Relaxed structures: LaPtPd2Ga2

Biaxial strain was applied to LaPtPd2Ga2 in the (010) plane. Positive strain is tensile. Indices refer to the conventional cell of the ordered crystal (Cmmm). On the hexagonal axes of the simpler crystal in which Pd and Pt aren't told apart, (010) is of the type {10-10}. The atoms and the rest of the lattice relaxed, so that the only stress is the imposed one.

LaPtPd2Ga2 (Cmmm), unstable to distortion according to a learned potential, relaxed in r2SCAN (VASP):
{"group": "Cmmm", "cell": {"a": 5.63, "b": 9.75, "c": 4.0}, "sites": [["Ga", "4i", 0, 0.3339, 0], ["La", "2a", 0, 0, 0], ["Pd", "4f", 0.25, 0.25, 0.5], ["Pt", "2c", 0, 0.5, 0.5]]}

LaPtPd2Ga2 (Cmmm), unstable to distortion according to a learned potential, relaxed in PBEsol (VASP):
{"group": "Cmmm", "cell": {"a": 5.562, "b": 9.653, "c": 3.995}, "sites": [["Ga", "4i", 0, 0.3332, 0], ["La", "2a", 0, 0, 0], ["Pd", "4f", 0.25, 0.25, 0.5], ["Pt", "2c", 0, 0.5, 0.5]]}

LaPtPd2Ga2 (Cmmm), -1.2% biaxial strain in the (010) plane, relaxed in r2SCAN (VASP):
{"group": "Cmmm", "cell": {"a": 5.563, "b": 9.847, "c": 3.952}, "sites": [["Ga", "4i", 0, 0.333, 0], ["La", "2a", 0, 0, 0], ["Pd", "4f", 0.25, 0.25, 0.5], ["Pt", "2c", 0, 0.5, 0.5]]}

LaPtPd2Ga2 (Cmmm), -1.2% biaxial strain in the (010) plane, relaxed in PBEsol (VASP):
{"group": "Cmmm", "cell": {"a": 5.495, "b": 9.75, "c": 3.947}, "sites": [["Ga", "4i", 0, 0.3324, 0], ["La", "2a", 0, 0, 0], ["Pd", "4f", 0.25, 0.25, 0.5], ["Pt", "2c", 0, 0.5, 0.5]]}

LaPtPd2Ga2 (Cmmm), -2.4% biaxial strain in the (010) plane, relaxed in r2SCAN (VASP):
{"group": "Cmmm", "cell": {"a": 5.495, "b": 9.954, "c": 3.904}, "sites": [["Ga", "4i", 0, 0.3323, 0], ["La", "2a", 0, 0, 0], ["Pd", "4f", 0.25, 0.25, 0.5], ["Pt", "2c", 0, 0.5, 0.5]]}

LaPtPd2Ga2 (Cmmm), -2.4% biaxial strain in the (010) plane, relaxed in PBEsol (VASP):
{"group": "Cmmm", "cell": {"a": 5.428, "b": 9.852, "c": 3.899}, "sites": [["Ga", "4i", 0, 0.3318, 0], ["La", "2a", 0, 0, 0], ["Pd", "4f", 0.25, 0.25, 0.5], ["Pt", "2c", 0, 0.5, 0.5]]}

LaPtPd2Ga2 (Cmmm), -3.6% biaxial strain in the (010) plane, relaxed in r2SCAN (VASP) (doubtful):
{"group": "Cmmm", "cell": {"a": 5.428, "b": 10.08, "c": 3.856}, "sites": [["Ga", "4i", 0, 0.3318, 0], ["La", "2a", 0, 0, 0], ["Pd", "4f", 0.25, 0.25, 0.5], ["Pt", "2c", 0, 0.5, 0.5]]}

LaPtPd2Ga2 (Cmmm), -3.6% biaxial strain in the (010) plane, relaxed in PBEsol (VASP):
{"group": "Cmmm", "cell": {"a": 5.361, "b": 9.967, "c": 3.851}, "sites": [["Ga", "4i", 0, 0.3316, 0], ["La", "2a", 0, 0, 0], ["Pd", "4f", 0.25, 0.25, 0.5], ["Pt", "2c", 0, 0.5, 0.5]]}

LaPtPd2Ga2 (Cmmm), -3.6% biaxial strain in the (010) plane, other dimensions held, relaxed in r2SCAN (VASP):
{"group": "Cmmm", "cell": {"a": 5.428, "b": 9.75, "c": 3.856}, "sites": [["Ga", "4i", 0, 0.3321, 0], ["La", "2a", 0, 0, 0], ["Pd", "4f", 0.25, 0.25, 0.5], ["Pt", "2c", 0, 0.5, 0.5]]}

LaPtPd2Ga2 (Cmmm), -3.6% biaxial strain in the (010) plane, other dimensions held, relaxed in PBEsol (VASP):
{"group": "Cmmm", "cell": {"a": 5.361, "b": 9.654, "c": 3.851}, "sites": [["Ga", "4i", 0, 0.3316, 0], ["La", "2a", 0, 0, 0], ["Pd", "4f", 0.25, 0.25, 0.5], ["Pt", "2c", 0, 0.5, 0.5]]}
